Zr8FeCoZn2 (I4/mmm)

Zr8FeCoZn2 was modelled from Ti4FeZn (P4/mmm) by replacing Ti by Hf, then replacing 50% of the Fe by Co in an ordered pattern, then replacing Hf by Zr.

Our DFT code relaxed the cell in PBEsol, with our DFT code's soft PAW datasets, plane waves to 420 eV, Gaussian smearing of 0.1 eV. A copy was also relaxed with the hybrid HSE06 (our DFT code) and the machine-learned potential PET-OMat-S.

Computing times, on virtual CPUs of a shared AMD EPYC server
Method | k-points | One run
PBEsol (our DFT code) | 7×7×7 | 2 min on 1 CPU
r2SCAN (our DFT code) | 7×7×7 | 94 s on 2 CPUs
mBEEF (VASP) | 7×7×7 | not given
HSE06 (our DFT code) | 7×7×7 | 3.4 min on 16 CPUs
PET-OMat-S | n/a | under 1 s on 1 CPU
PBEsol+DMFT (w2dynamics) | 8×8×8 | not given
One run is the wall time to compute the 12-atom cell from scratch, at fixed geometry with those k-points, plus any analysis of its bands, orbitals and charges, which differs between methods. DMFT's k-points and times are for primitive cells, which can have fewer atoms, and one run covers its bands and all the iterations of its loop.

HSE06 tends to make a metal's bands too wide and its moments too large, so a GGA is often nearer to measurement. The density of states is a broadened average over interpolated bands, and can be 20% or more from the value at the Fermi level itself. Bulk Zr8FeCoZn2 was computed with parallel spins. At its relaxed geometry under PBEsol, one antiparallel start ends within 15 meV per magnetic atom, so the true order is left open.

The crystal is tetragonal (I4/mmm). Its primitive cell in extended XYZ format, in Å:
12
Lattice="-3.202 3.202 0 -3.202 -3.202 0 3.202 0 10.9053" pbc="T T T"
Zr 0 0 3.665
Zr -3.202 0 3.65
Zr 0 0 7.255
Zr -3.202 0 7.24
Zr -1.601 -1.601 1.548
Zr -1.601 1.601 1.548
Zr -1.601 -1.601 9.357
Zr -1.601 1.601 9.357
Co 0 0 0
Fe -3.202 0 0
Zn -1.601 -1.601 5.453
Zn -1.601 1.601 5.453

Property | Method and value
Formation energy (eV/atom) | PBEsol gives −0.181, PET-OMat-S gives −0.170
Spin moment per atom (μB) | PBEsol gives 0.11, HSE06 gives 0.17
Volume per atom (Å³) | PBEsol gives 18.64, PET-OMat-S gives 19.41
Bulk modulus (GPa) | PBEsol gives 118, PET-OMat-S gives 101
Density of states within 0.4 eV of E_F (states/eV per atom) | PBEsol gives 0.87, HSE06 gives 0.61

It has no band gap in PBEsol. It has none in HSE06 either. Dynamical mean-field theory (PBEsol+DMFT in w2dynamics; U = 7.3 eV and J = 0.88 eV on Co d; U = 6.6 eV and J = 0.82 eV on Fe d) describes the paramagnet at 600 K. Such results depend on U and J. The paramagnet is a Fermi liquid. It has a mass enhancement of 1.5 and no large unscreened d moment.

At 0 K, PBEsol finds no imaginary vibration at the zone centre.